Computed properties of Fe2InGa3Se8 (C2)

This crystal was derived from FeIn2Se4 (I-42m) by replacing 75% of the In by Ga in an ordered pattern.

How was it computed?
VASP relaxed the cell in PBEsol, with PBE PAW potentials (Fe, Ga_d, Se, In_d), a 450 eV cutoff, Gaussian smearing of 0.1 eV. A copy was also relaxed with the machine-learned potential PET-OMat-S.

Computing times, on virtual CPUs of a shared Intel Xeon server
Method | k-points | One run
PBEsol (VASP) | 5×5×4 | not given
r2SCAN (VASP) | 5×5×4 | not given
HSE06 (VASP) | 3×3×2 | not given
PET-OMat-S | n/a | under 1 s on 1 CPU
PBEsol+DMFT (w2dynamics) | 6×6×4 | 25 min on 8 CPUs
One run is the wall time to compute the 14-atom cell from scratch, at fixed geometry with those k-points, plus any analysis of its bands, orbitals and charges, which differs between methods. DMFT's k-points and times are for primitive cells, which can have fewer atoms, and one run covers its bands and all the iterations of its loop.

Bulk Fe2InGa3Se8 was computed with parallel spins. At its relaxed geometry under PBEsol, one antiparallel start ends within 15 meV per magnetic atom, so the true order is left open.

What does the calculation predict?
Property | PBEsol | PET-OMat-S
Formation energy (eV/atom) | −0.381 | −0.430
Spin moment per atom (μB) | 0.57 | n/a
Volume per atom (Å³) | 24.10 | 25.75
Bulk modulus (GPa) | n/a | 34

It has no band gap in PBEsol, and the states at the Fermi level are mainly Fe d. Dynamical mean-field theory (PBEsol+DMFT in w2dynamics; U = 6.6 eV and J = 0.82 eV on Fe d; a static U of 3 eV on Se p) describes the paramagnet at 600 K. Such results depend on U and J, and a gap is typically 0.6 eV off. The paramagnet is an insulator, whose states are 41% Fe d just below the gap and 82% just above. It has a gap of about 0.4 eV and unscreened d moments of up to 3.3 μB.

What is known of its stability?
At 0 K, PET-OMat-S finds no imaginary vibration in a supercell of 56 atoms. Its PBEsol energy of mixing from FeIn2Se4 and FeGa2Se4 in the I-42m structure is +3 meV/atom.

Where are the atoms?
The crystal is monoclinic (C2). Its primitive cell in extended XYZ format, in Å:
14
Lattice="-2.7502 2.7498 -5.5717 2.7502 -2.7498 -5.5717 -5.5046 -5.5036 0" pbc="T T T"
Fe -2.734 -8.227 -5.573
Fe -2.773 -2.778 -5.573
Se -4.147 -6.714 -6.761
Se -4.162 -1.329 -6.888
Se -4.052 -4.081 -9.825
Se -1.248 -1.371 -4.386
Se -1.341 1.327 -6.888
Se -1.36 -4.292 -6.761
Se -4.205 -4.174 -4.253
Se -1.505 -1.381 -9.957
Ga -2.753 -5.503 -8.323
Ga -0.001 -2.751 -2.823
Ga -2.753 -5.503 -2.79
In -0.001 -2.751 -8.347